Relaxed structures: Ge2STe

In Ge2STe, every Ge atom was replaced by Mg or Sn. Each began in the structure of Ge2STe, and the atoms and the lattice relaxed within its symmetry.

Ge2STe (P4/mmm), unstable to distortion according to a learned potential, relaxed in revTPSS (VASP):
{"group": "P4/mmm", "cell": {"a": 4.032, "c": 5.705}, "sites": [["Ge", "1a", 0, 0, 0], ["Ge", "1d", 0.5, 0.5, 0.5], ["S", "1b", 0, 0, 0.5], ["Te", "1c", 0.5, 0.5, 0]]}

Ge2STe (P4/mmm), unstable to distortion according to a learned potential, relaxed in optB88-vdW (CP2K):
{"group": "P4/mmm", "cell": {"a": 4.133, "c": 5.843}, "sites": [["Ge", "1a", 0, 0, 0], ["Ge", "1d", 0.5, 0.5, 0.5], ["S", "1b", 0, 0, 0.5], ["Te", "1c", 0.5, 0.5, 0]]}

Mg2STe (P4/mmm), unstable to distortion according to a learned potential, relaxed in r2SCAN (VASP):
{"group": "P4/mmm", "cell": {"a": 3.983, "c": 5.586}, "sites": [["Mg", "1a", 0, 0, 0], ["Mg", "1d", 0.5, 0.5, 0.5], ["S", "1b", 0, 0, 0.5], ["Te", "1c", 0.5, 0.5, 0]]}

Mg2STe (P4/mmm), unstable to distortion according to a learned potential, relaxed in revTPSS (VASP):
{"group": "P4/mmm", "cell": {"a": 3.987, "c": 5.597}, "sites": [["Mg", "1a", 0, 0, 0], ["Mg", "1d", 0.5, 0.5, 0.5], ["S", "1b", 0, 0, 0.5], ["Te", "1c", 0.5, 0.5, 0]]}

Mg2STe (P4/mmm), unstable to distortion according to a learned potential, relaxed in optB88-vdW (CP2K):
{"group": "P4/mmm", "cell": {"a": 4.027, "c": 5.655}, "sites": [["Mg", "1a", 0, 0, 0], ["Mg", "1d", 0.5, 0.5, 0.5], ["S", "1b", 0, 0, 0.5], ["Te", "1c", 0.5, 0.5, 0]]}

Sn2STe (P4/mmm), unstable to distortion according to a learned potential, relaxed in revTPSS (VASP):
{"group": "P4/mmm", "cell": {"a": 4.306, "c": 6.1}, "sites": [["S", "1b", 0, 0, 0.5], ["Sn", "1a", 0, 0, 0], ["Sn", "1d", 0.5, 0.5, 0.5], ["Te", "1c", 0.5, 0.5, 0]]}

Sn2STe (P4/mmm), unstable to distortion according to a learned potential, relaxed in optB88-vdW (CP2K):
{"group": "P4/mmm", "cell": {"a": 4.421, "c": 6.26}, "sites": [["S", "1b", 0, 0, 0.5], ["Sn", "1a", 0, 0, 0], ["Sn", "1d", 0.5, 0.5, 0.5], ["Te", "1c", 0.5, 0.5, 0]]}

Sn2STe (P4/mmm), held on the lattice of Ge2STe, relaxed in PBEsol (VASP):
{"group": "P4/mmm", "cell": {"a": 4.002, "c": 5.664}, "sites": [["S", "1b", 0, 0, 0.5], ["Sn", "1a", 0, 0, 0], ["Sn", "1d", 0.5, 0.5, 0.5], ["Te", "1c", 0.5, 0.5, 0]]}

Sn2STe (P4/mmm), held on the lattice of Ge2STe, relaxed in revTPSS (VASP):
{"group": "P4/mmm", "cell": {"a": 4.031, "c": 5.706}, "sites": [["S", "1b", 0, 0, 0.5], ["Sn", "1a", 0, 0, 0], ["Sn", "1d", 0.5, 0.5, 0.5], ["Te", "1c", 0.5, 0.5, 0]]}

Sn2STe (P4/mmm), held on the lattice of Ge2STe, relaxed in optB88-vdW (CP2K):
{"group": "P4/mmm", "cell": {"a": 4.135, "c": 5.842}, "sites": [["S", "1b", 0, 0, 0.5], ["Sn", "1a", 0, 0, 0], ["Sn", "1d", 0.5, 0.5, 0.5], ["Te", "1c", 0.5, 0.5, 0]]}
